Relaxed structures: Ta4AlC3

The amount of Ge in Ta4AlC3 was varied, by putting it in place of one C atom (site 1 of 2) in cells of 64 and 16 atoms. In each cell the atoms and the lattice relaxed.

Ta4AlC3 (P63/mmc), relaxed in LDA (Quantum ESPRESSO):
{"group": "P6_3/mmc", "cell": {"a": 3.092, "c": 23.884}, "sites": [["Al", "2c", "1/3", "2/3", 0.25], ["C", "2a", 0, 0, 0], ["C", "4f", "1/3", "2/3", 0.6082], ["Ta", "4e", 0, 0, 0.1576], ["Ta", "4f", "1/3", "2/3", 0.0552]]}

Ge substituting for C (site 1 of 2) in Ta4AlC3 (P63/mmc), 4.17% Ge, relaxed in r2SCAN (our DFT code):
{"group": "P-3m1", "cell": {"a": 6.289, "c": 24.258}, "sites": [["Al", "2d", "1/3", "2/3", 0.7474], ["Al", "6i", 0.1655, 0.331, 0.252], ["C", "1b", 0, 0, 0.5], ["C", "2d", "1/3", "2/3", 0.1154], ["C", "2d", "1/3", "2/3", 0.3929], ["C", "3e", 0, 0.5, 0], ["C", "3f", 0, 0.5, 0.5], ["C", "6i", 0.1668, 0.3335, 0.6071], ["C", "6i", 0.1669, 0.3338, 0.8898], ["Ge", "1a", 0, 0, 0], ["Ta", "2c", 0, 0, 0.1599], ["Ta", "2c", 0, 0, 0.344], ["Ta", "2d", "1/3", "2/3", 0.5549], ["Ta", "2d", "1/3", "2/3", 0.944], ["Ta", "6i", 0.0002, 0.5001, 0.3438], ["Ta", "6i", 0.0037, 0.5019, 0.8391], ["Ta", "6i", 0.1668, 0.3335, 0.4451], ["Ta", "6i", 0.1773, 0.3546, 0.0605]]}

Ge substituting for C (site 1 of 2) in Ta4AlC3 (P63/mmc), 4.17% Ge, relaxed in PBEsol (our DFT code):
{"group": "P-3m1", "cell": {"a": 6.26, "c": 24.157}, "sites": [["Al", "2d", "1/3", "2/3", 0.7474], ["Al", "6i", 0.1655, 0.3311, 0.252], ["C", "1b", 0, 0, 0.5], ["C", "2d", "1/3", "2/3", 0.1153], ["C", "2d", "1/3", "2/3", 0.3929], ["C", "3e", 0, 0.5, 0], ["C", "3f", 0, 0.5, 0.5], ["C", "6i", 0.1668, 0.3335, 0.6071], ["C", "6i", 0.167, 0.3341, 0.8897], ["Ge", "1a", 0, 0, 0], ["Ta", "2c", 0, 0, 0.1596], ["Ta", "2c", 0, 0, 0.3442], ["Ta", "2d", "1/3", "2/3", 0.5548], ["Ta", "2d", "1/3", "2/3", 0.9441], ["Ta", "6i", 0.0002, 0.5001, 0.344], ["Ta", "6i", 0.004, 0.502, 0.8393], ["Ta", "6i", 0.1667, 0.3335, 0.4453], ["Ta", "6i", 0.1771, 0.3542, 0.0606]]}

Ge substituting for C (site 1 of 2) in Ta4AlC3 (P63/mmc), 4.17% Ge, relaxed in r2SCAN+SOC (our DFT code):
{"group": "P-3m1", "cell": {"a": 6.284, "c": 24.259}, "sites": [["Al", "2d", "1/3", "2/3", 0.7474], ["Al", "6i", 0.1655, 0.331, 0.252], ["C", "1b", 0, 0, 0.5], ["C", "2d", "1/3", "2/3", 0.1154], ["C", "2d", "1/3", "2/3", 0.393], ["C", "3e", 0, 0.5, 0], ["C", "3f", 0, 0.5, 0.5], ["C", "6i", 0.1668, 0.3335, 0.607], ["C", "6i", 0.1669, 0.3338, 0.8898], ["Ge", "1a", 0, 0, 0], ["Ta", "2c", 0, 0, 0.1599], ["Ta", "2c", 0, 0, 0.344], ["Ta", "2d", "1/3", "2/3", 0.5549], ["Ta", "2d", "1/3", "2/3", 0.9439], ["Ta", "6i", 0.0002, 0.5001, 0.3438], ["Ta", "6i", 0.0037, 0.5019, 0.8391], ["Ta", "6i", 0.1667, 0.3334, 0.4451], ["Ta", "6i", 0.1773, 0.3545, 0.0605]]}

Ge substituting for C (site 1 of 2) in Ta4AlC3 (P63/mmc), 4.17% Ge, relaxed in HISS (our DFT code):
{"group": "P-3m1", "cell": {"a": 6.255, "c": 24.153}, "sites": [["Al", "2d", "1/3", "2/3", 0.7475], ["Al", "6i", 0.1658, 0.3316, 0.2519], ["C", "1b", 0, 0, 0.5], ["C", "2d", "1/3", "2/3", 0.1146], ["C", "2d", "1/3", "2/3", 0.3933], ["C", "3e", 0, 0.5, 0], ["C", "3f", 0, 0.5, 0.5], ["C", "6i", 0.1667, 0.3334, 0.6066], ["C", "6i", 0.167, 0.3339, 0.8902], ["Ge", "1a", 0, 0, 0], ["Ta", "2c", 0, 0, 0.1595], ["Ta", "2c", 0, 0, 0.3444], ["Ta", "2d", "1/3", "2/3", 0.5549], ["Ta", "2d", "1/3", "2/3", 0.944], ["Ta", "6i", 0.0002, 0.5001, 0.3442], ["Ta", "6i", 0.0032, 0.5016, 0.8396], ["Ta", "6i", 0.1668, 0.3336, 0.4452], ["Ta", "6i", 0.1769, 0.3538, 0.0603]]}

Ge substituting for C (site 1 of 2) in Ta4AlC3 (P63/mmc), 4.17% Ge, relaxed in HSE06 (our DFT code):
{"group": "P-3m1", "cell": {"a": 6.276, "c": 24.207}, "sites": [["Al", "2d", "1/3", "2/3", 0.7475], ["Al", "6i", 0.1657, 0.3314, 0.2519], ["C", "1b", 0, 0, 0.5], ["C", "2d", "1/3", "2/3", 0.1148], ["C", "2d", "1/3", "2/3", 0.3931], ["C", "3e", 0, 0.5, 0], ["C", "3f", 0, 0.5, 0.5], ["C", "6i", 0.1667, 0.3335, 0.6069], ["C", "6i", 0.167, 0.3341, 0.89], ["Ge", "1a", 0, 0, 0], ["Ta", "2c", 0, 0, 0.1596], ["Ta", "2c", 0, 0, 0.3443], ["Ta", "2d", "1/3", "2/3", 0.5549], ["Ta", "2d", "1/3", "2/3", 0.9438], ["Ta", "6i", 0.0002, 0.5001, 0.3441], ["Ta", "6i", 0.0033, 0.5016, 0.8395], ["Ta", "6i", 0.1668, 0.3335, 0.4451], ["Ta", "6i", 0.1769, 0.3537, 0.0605]]}

Ge substituting for C (site 1 of 2) in Ta4AlC3 (P63/mmc), 16.7% Ge, relaxed in r2SCAN (our DFT code):
16
Lattice="3.1266 0 0 -1.5633 2.7077 0 0 0 25.654" pbc="T T T"
Ge 0 0 0
Ta 0 1.805 2.153
C 1.563 0.903 3.347
Ta 0 0 4.568
Al 0 1.805 6.791
Ta 0 0 9.025
C 1.563 0.903 10.22
Ta 0 1.805 11.492
C 0 0 12.827
Ta 1.563 0.903 14.162
C 0 1.805 15.434
Ta 0 0 16.629
Al 1.563 0.903 18.863
Ta 0 0 21.086
C 0 1.805 22.307
Ta 1.563 0.903 23.501

Ge substituting for C (site 1 of 2) in Ta4AlC3 (P63/mmc), 16.7% Ge, relaxed in PBEsol (our DFT code):
16
Lattice="3.1114 0 0 -1.5557 2.6946 0 0 0 25.5839" pbc="T T T"
Ge 0 0 0
Ta 0 1.796 2.159
C 1.556 0.898 3.35
Ta 0 0 4.561
Al 0 1.796 6.78
Ta 0 0 9.008
C 1.556 0.898 10.194
Ta 0 1.796 11.465
C 0 0 12.792
Ta 1.556 0.898 14.119
C 0 1.796 15.39
Ta 0 0 16.575
Al 1.556 0.898 18.804
Ta 0 0 21.023
C 0 1.796 22.234
Ta 1.556 0.898 23.425

Ge substituting for C (site 1 of 2) in Ta4AlC3 (P63/mmc), 16.7% Ge, relaxed in LDA (Quantum ESPRESSO):
16
Lattice="3.0941 0 0 -1.5471 2.6796 0 0 0 25.3414" pbc="T T T"
Ge 0 0 0
Ta 0 1.786 2.12
C 1.547 0.893 3.308
Ta 0 0 4.512
Al 0 1.786 6.705
Ta 0 0 8.908
C 1.547 0.893 10.088
Ta 0 1.786 11.352
C 0 0 12.671
Ta 1.547 0.893 13.989
C 0 1.786 15.254
Ta 0 0 16.433
Al 1.547 0.893 18.637
Ta 0 0 20.83
C 0 1.786 22.033
Ta 1.547 0.893 23.221

Ge substituting for C (site 1 of 2) in Ta4AlC3 (P63/mmc), 16.7% Ge, relaxed in r2SCAN+SOC (our DFT code):
16
Lattice="3.1238 0 0 -1.5619 2.7053 0 0 0 25.6857" pbc="T T T"
Ge 0 0 0
Ta 0 1.804 2.169
C 1.562 0.902 3.361
Ta 0 0 4.584
Al 0 1.804 6.807
Ta 0 0 9.04
C 1.562 0.902 10.237
Ta 0 1.804 11.507
C 0 0 12.843
Ta 1.562 0.902 14.179
C 0 1.804 15.449
Ta 0 0 16.646
Al 1.562 0.902 18.879
Ta 0 0 21.102
C 0 1.804 22.325
Ta 1.562 0.902 23.516

Ge substituting for C (site 1 of 2) in Ta4AlC3 (P63/mmc), 16.7% Ge, relaxed in HISS (our DFT code):
16
Lattice="3.1082 0 0 -1.5541 2.6917 0 0 0 25.5782" pbc="T T T"
Ge 0 0 0
Ta 0 1.795 2.154
C 1.554 0.897 3.343
Ta 0 0 4.556
Al 0 1.795 6.777
Ta 0 0 9.012
C 1.554 0.897 10.203
Ta 0 1.795 11.463
C 0 0 12.789
Ta 1.554 0.897 14.115
C 0 1.795 15.375
Ta 0 0 16.567
Al 1.554 0.897 18.801
Ta 0 0 21.023
C 0 1.795 22.235
Ta 1.554 0.897 23.424

Ge substituting for C (site 1 of 2) in Ta4AlC3 (P63/mmc), 16.7% Ge, relaxed in HSE06 (our DFT code):
16
Lattice="3.1203 0 0 -1.5602 2.7023 0 0 0 25.6144" pbc="T T T"
Ge 0 0 0
Ta 0 1.802 2.156
C 1.56 0.901 3.349
Ta 0 0 4.562
Al 0 1.802 6.785
Ta 0 0 9.021
C 1.56 0.901 10.211
Ta 0 1.802 11.476
C 0 0 12.807
Ta 1.56 0.901 14.139
C 0 1.802 15.403
Ta 0 0 16.593
Al 1.56 0.901 18.829
Ta 0 0 21.053
C 0 1.802 22.266
Ta 1.56 0.901 23.458
